Crystal record: GdFe6Ga2Al4 (Immm)

The starting structure is that of PrFe6Al6 (Immm), with Pr replaced by Gd, and the Al on one of its sites replaced by Ga.

Method
VASP relaxed the atoms and the lattice in PBE+U, with PBE PAW potentials (Al, Fe_pv, Ga_d, Gd), a 520 eV cutoff, Gaussian smearing of 0.1 eV, U = 6 eV on Gd f and 6×6×6 k-points along the computed cell's own vectors. The spins are collinear and spin–orbit coupling is left out, so no moment has an orbital part. An atom's moment is the part within a sphere round it, so the atoms' moments needn't add up to the cell's. In a test, such moments on V to Ni lay typically 0.2 to 0.4 μB from measured ordered moments. In a test, a search of spin orders like the one below ended with antiparallel spins for three in four known antiferromagnets, and with parallel ones for seven in eight ferromagnets.

Computing times, on virtual CPUs of a shared server
Method | k-points | Work | Runs | Total CPU time
PBE+U (VASP) | 6×6×6 | 1 cell of 13 atoms, relaxed | 5 | 12 h
A total includes any relaxation, mostly from another method's geometry, and further runs for band edges, spin states, other properties or references, whose cells and meshes can differ.

The PBE+U formation energy is against the pure elements, each relaxed by the same method, and has no fitted corrections. In a test on known compounds, such values lay typically 0.05 eV per atom from measured enthalpies, and over 0.18 in one case of ten. It doesn't show whether the crystal is stable against other compounds.

Structure
The crystal is orthorhombic (Immm). Its 13-atom cell in POSCAR format:
GdFe6Ga2Al4
1.0
-2.487 4.3458 4.2714
2.487 -4.3458 4.2714
2.487 4.3458 -4.2714
Al Fe Ga Gd
4 6 2 1
Direct
0.6521 0 0.6521
0.3479 0 0.3479
0.6623 0.6623 0
0.3377 0.3377 0
0 0 0.5
0 0.5 0
0.5 0.5 0.5
0.5 0 0
0.243 0.743 0.5
0.757 0.257 0.5
0.1917 0.5 0.6917
0.8083 0.5 0.3083
0 0 0

Spin moments in μB, in the same order of atoms:
PBE+U: −0.04 −0.04 −0.03 −0.03 1.86 1.86 1.86 1.86 1.89 1.89 −0.06 −0.06 −7.00

Results
Net spin moment of the 13-atom cell: PBE+U gives 3.22 μB
Formation energy: PBE+U gives −0.355 eV/atom
Volume: PBE+U gives 14.20 Å³ per atom

In PBE+U the state given has antiparallel spins that don't cancel, and no gap or one of under 0.1 eV. Its spins started with sizes of 3 μB on Fe and 7 μB on Gd. The crystal was first relaxed from a start with the spin of Gd opposed to those of the 3d metals, and two other patterns of signs were then tried at that geometry. The first state is the one given. The nearest other had parallel spins, with a net moment of 17.50 μB for this cell, and lay 20 meV per atom of Fe or Gd above it. An order that wasn't tried may lie lower. The relaxation kept the symmetry of the atoms and their starting spins. Any distortions of under 0.02 Å were then averaged out.